Relaxed structures: TiS3

In TiS3, every S atom was replaced by O, Se or Te. Each began in the structure of TiS3, and the atoms and the lattice relaxed within its symmetry.

TiS3 (Cmcm), relaxed in rVV10 (our DFT code):
{"group": "Cmcm", "cell": {"a": 5.043, "b": 17.813, "c": 3.442}, "sites": [["S", "4c", 0, 0.2747, 0.75], ["S", "8g", 0.2048, 0.0891, 0.75], ["Ti", "4c", 0, 0.1742, 0.25]]}

TiO3 (Cmcm), relaxed in rVV10 (our DFT code):
{"group": "Cmcm", "cell": {"a": 3.97, "b": 14.339, "c": 2.973}, "sites": [["O", "4c", 0, 0.2721, 0.25], ["O", "8g", 0.1849, 0.092, 0.25], ["Ti", "4c", 0, 0.1748, 0.75]]}

TiSe3 (Cmcm), relaxed in rVV10 (our DFT code):
{"group": "Cmcm", "cell": {"a": 5.401, "b": 18.697, "c": 3.588}, "sites": [["Se", "4c", 0, 0.2748, 0.25], ["Se", "8g", 0.2209, 0.0883, 0.25], ["Ti", "4c", 0, 0.1715, 0.75]]}

TiTe3 (Cmcm), relaxed in r2SCAN+D3(BJ) (our DFT code):
{"group": "Cmcm", "cell": {"a": 5.893, "b": 19.876, "c": 3.741}, "sites": [["Te", "4c", 0, 0.2736, 0.75], ["Te", "8g", 0.2363, 0.0869, 0.75], ["Ti", "4c", 0, 0.1672, 0.25]]}

TiTe3 (Cmcm), relaxed in LDA (SIESTA):
{"group": "Cmcm", "cell": {"a": 5.876, "b": 19.324, "c": 3.66}, "sites": [["Te", "4c", 0, 0.2755, 0.25], ["Te", "8g", 0.2417, 0.0833, 0.25], ["Ti", "4c", 0, 0.1653, 0.75]]}

TiSe3 (Cmcm), held on the lattice of TiS3, relaxed in rVV10 (our DFT code):
{"group": "Cmcm", "cell": {"a": 5.04, "b": 17.809, "c": 3.444}, "sites": [["Se", "4c", 0, 0.276, 0.25], ["Se", "8g", 0.2417, 0.0803, 0.25], ["Ti", "4c", 0, 0.1653, 0.75]]}
